Computed properties of Co4Pt2Cu3Ni3 (Pmc21)

This crystal was derived from Co2PtNi3 (Amm2; itself made from Ni by substitution) by making a 2 + 2 superlattice of Ni and Cu (010) planes (on the ordered crystal's own axes).

Method
We optimised the atoms and lattice with plane-wave PBEsol in VASP, keeping the symmetry. We then ran r2SCAN (VASP) on the result. For comparison we relaxed it with the machine-learned potential SevenNet-0.

Computing times, on virtual CPUs of a shared Intel Xeon server
Method | k-points | One run
PBEsol (VASP) | 8×7×3 | 8.3 min on 16 CPUs
r2SCAN (VASP) | 8×7×3 | 37 min on 16 CPUs
SevenNet-0 | n/a | under 1 s on 1 CPU
One run is the wall time to compute the 24-atom cell from scratch, at fixed geometry with those k-points, plus any analysis of its bands, orbitals and charges, which differs between methods.

The spins were started parallel, and another order may lie lower.

Structure
Orthorhombic, Pmc21 (No. 26), with a = 4.115 Å, b = 5.169 Å, c = 13.054 Å
Co 2a (0, 0.133, 0.0609), 2a (0, 0.620, 0.0578), 2a (0, 0.129, 0.7152), 2a (0, 0.380, 0.2154)
Cu 2b (1/2, 0.127, 0.6038), 2a (0, 0.126, 0.3952), 2b (1/2, 0.127, 0.9483)
Ni 2b (1/2, 0.378, 0.1064), 2a (0, 0.623, 0.3954), 2b (1/2, 0.378, 0.4478)
Pt 2b (1/2, 0.126, 0.2756), 2b (1/2, 0.625, 0.2782)

Properties
Property | PBEsol | SevenNet-0 | r2SCAN
Formation energy (eV/atom) | 0.043 | 0.020 | n/a
Spin moment per atom (μB) | 0.76 | n/a | 0.85
Volume per atom (Å³) | 11.57 | 12.06 | n/a
Bulk modulus (GPa) | n/a | 202 | n/a

It has no band gap in PBEsol, and the states at the Fermi level are mainly Co d and Ni d.

Stability
At 0 K, SevenNet-0 finds no imaginary vibration at the zone centre. In PBEsol it is unstable against its elements.